Relaxed structures: Zr2Co2Ag

In Zr2Co2Ag, a fraction x of the Ag atoms was replaced by Zn. Every composition used one cell of 10 atoms with 2 of these sites, and the atoms and the lattice relaxed.

Zr2Co2Ag (C2/m), spin-polarized, relaxed in r2SCAN (our DFT code):
{"group": "C2/m", "cell": {"a": 8.507, "b": 5.276, "c": 4.257, "beta": 120.02}, "sites": [["Ag", "2c", 0, 0, 0.5], ["Co", "4g", 0, 0.2932, 0], ["Zr", "4i", 0.2118, 0.5, 0.7117]]}

Zr2Co2Ag (C2/m), spin-polarized, relaxed in PBEsol (our DFT code):
{"group": "C2/m", "cell": {"a": 8.404, "b": 5.254, "c": 4.159, "beta": 119.65}, "sites": [["Ag", "2c", 0, 0, 0.5], ["Co", "4g", 0, 0.2919, 0], ["Zr", "4i", 0.2115, 0.5, 0.7115]]}

Zr2Co2Ag (started in C2/m), spin-polarized, relaxed in SOGGA (VASP) (doubtful):
{"group": "Immm", "cell": {"a": 4.133, "b": 5.239, "c": 7.299}, "sites": [["Ag", "2b", 0, 0.5, 0.5], ["Co", "4g", 0, 0.2915, 0], ["Zr", "4i", 0, 0, 0.289]]}

Zr2Co2Ag (C2/m), spin-polarized, relaxed in HSE06 (our DFT code) (doubtful):
{"group": "C2/m", "cell": {"a": 8.576, "b": 5.736, "c": 4.065, "beta": 118.24}, "sites": [["Ag", "2c", 0, 0, 0.5], ["Co", "4g", 0, 0.3022, 0], ["Zr", "4i", 0.205, 0.5, 0.7047]]}

Zr4Co4ZnAg (C2/m), relaxed in PBEsol (our DFT code):
{"group": "C2/m", "cell": {"a": 8.409, "b": 5.186, "c": 8.205, "beta": 119.33}, "sites": [["Ag", "2c", 0, 0, 0.5], ["Co", "8j", 0.0046, 0.2826, 0.2436], ["Zn", "2a", 0, 0, 0], ["Zr", "4i", 0.2078, 0.5, 0.6077], ["Zr", "4i", 0.2095, 0.5, 0.1012]]}

Zr4Co4ZnAg (C2/m), relaxed in SOGGA (VASP):
{"group": "C2/m", "cell": {"a": 8.392, "b": 5.172, "c": 8.176, "beta": 119.28}, "sites": [["Ag", "2c", 0, 0, 0.5], ["Co", "8j", 0.0045, 0.2826, 0.244], ["Zn", "2a", 0, 0, 0], ["Zr", "4i", 0.2076, 0.5, 0.6073], ["Zr", "4i", 0.2093, 0.5, 0.1013]]}

Zr4Co4ZnAg (C2/m), relaxed in HISS (our DFT code):
{"group": "C2/m", "cell": {"a": 8.403, "b": 5.227, "c": 8.431, "beta": 119.85}, "sites": [["Ag", "2d", 0, 0.5, 0.5], ["Co", "8j", 0.2415, 0.3011, 0.2439], ["Zn", "2a", 0, 0, 0], ["Zr", "4i", 0.1049, 0, 0.3846], ["Zr", "4i", 0.1121, 0.5, 0.8953]]}

Zr4Co4ZnAg (C2/m), relaxed in HSE06 (our DFT code) (doubtful: the cells may be in different spin or electronic states, so their differences needn't come from the stated change):
{"group": "C2/m", "cell": {"a": 8.394, "b": 5.269, "c": 8.272, "beta": 119.9}, "sites": [["Ag", "2c", 0, 0, 0.5], ["Co", "8j", 0.0068, 0.2836, 0.2423], ["Zn", "2a", 0, 0, 0], ["Zr", "4i", 0.2109, 0.5, 0.6084], ["Zr", "4i", 0.2112, 0.5, 0.102]]}

Zr2Co2Zn (C2/m), relaxed in PBEsol (our DFT code):
{"group": "C2/m", "cell": {"a": 8.371, "b": 5.154, "c": 4.031, "beta": 118.75}, "sites": [["Co", "4g", 0, 0.2743, 0], ["Zn", "2c", 0, 0, 0.5], ["Zr", "4i", 0.2059, 0.5, 0.7059]]}

Zr2Co2Zn (started in C2/m), relaxed in SOGGA (VASP):
{"group": "Immm", "cell": {"a": 4.022, "b": 5.14, "c": 7.324}, "sites": [["Co", "4g", 0, 0.2747, 0], ["Zn", "2b", 0, 0.5, 0.5], ["Zr", "4i", 0, 0, 0.2942]]}
